Computed properties of KLiSe (Pnma)

This crystal was derived from NaLiTe (Pnma) by replacing Na by K, then replacing Te by Se.

Method
We optimised the atoms and lattice with plane-wave r2SCAN in our DFT code, keeping the symmetry. For comparison we relaxed it with PBEsol (our DFT code) and the machine-learned potential PET-OMAD-S.

Computing times, on virtual CPUs of a shared Intel Xeon server
Method | k-points | One run
r2SCAN (our DFT code) | 3×5×3 | 69 s on 1 CPU
r2SCAN (GPAW) | 3×5×3 | not given
PBEsol (our DFT code) | 3×5×3 | 42 s on 1 CPU
r2SCAN+rVV10 (our DFT code) | 3×5×3 | 46 s on 1 CPU
CAM-B3LYP (VASP) | 2×3×2 | not given
PET-OMAD-S | n/a | under 1 s on 1 CPU
One run is the wall time to compute the 12-atom cell from scratch, at fixed geometry with those k-points, plus any analysis of its bands, orbitals and charges, which differs between methods.

Structure
The crystal is orthorhombic (Pnma). Its primitive cell in fractional coordinates:
a, b, c = 7.849, 4.538, 8.112 Å; α, β, γ = 90°, 90°, 90°
Li 0.6329 0.25 0.062
Li 0.3671 0.75 0.938
Li 0.8671 0.75 0.562
Li 0.1329 0.25 0.438
K 0.4979 0.25 0.6836
K 0.5021 0.75 0.3164
K 0.0021 0.75 0.1836
K 0.9979 0.25 0.8164
Se 0.799 0.25 0.4045
Se 0.201 0.75 0.5955
Se 0.701 0.75 0.9045
Se 0.299 0.25 0.0955

Properties
Band gap (eV): r2SCAN gives 3.32, PBEsol gives 2.70
Formation energy (eV/atom): r2SCAN gives −1.368, PBEsol gives −1.180, PET-OMAD-S gives −1.180
Volume per atom (Å³): r2SCAN gives 24.08, PBEsol gives 23.15, PET-OMAD-S gives 23.11
Mean static permittivity: PBEsol gives 10.3
Bulk modulus (GPa): PBEsol gives 24, PET-OMAD-S gives 25

In r2SCAN the gap is direct; the valence edge is mainly Se p; the conduction edge is mainly K s and Se s. CAM-B3LYP typically makes a semiconductor's gap 2.5 eV too wide. The hybrid CAM-B3LYP in the program VASP disagrees on the band gap, giving 6.30 eV. The hybrid HSE06 in our DFT code has no result, as it relaxes the crystal to another structure.

Experiment
A sample of this composition has been made, with a cell that fits P4/nmm (Hippler et al., 1989).

Stability
At 0 K, r2SCAN finds no imaginary vibration at the zone centre.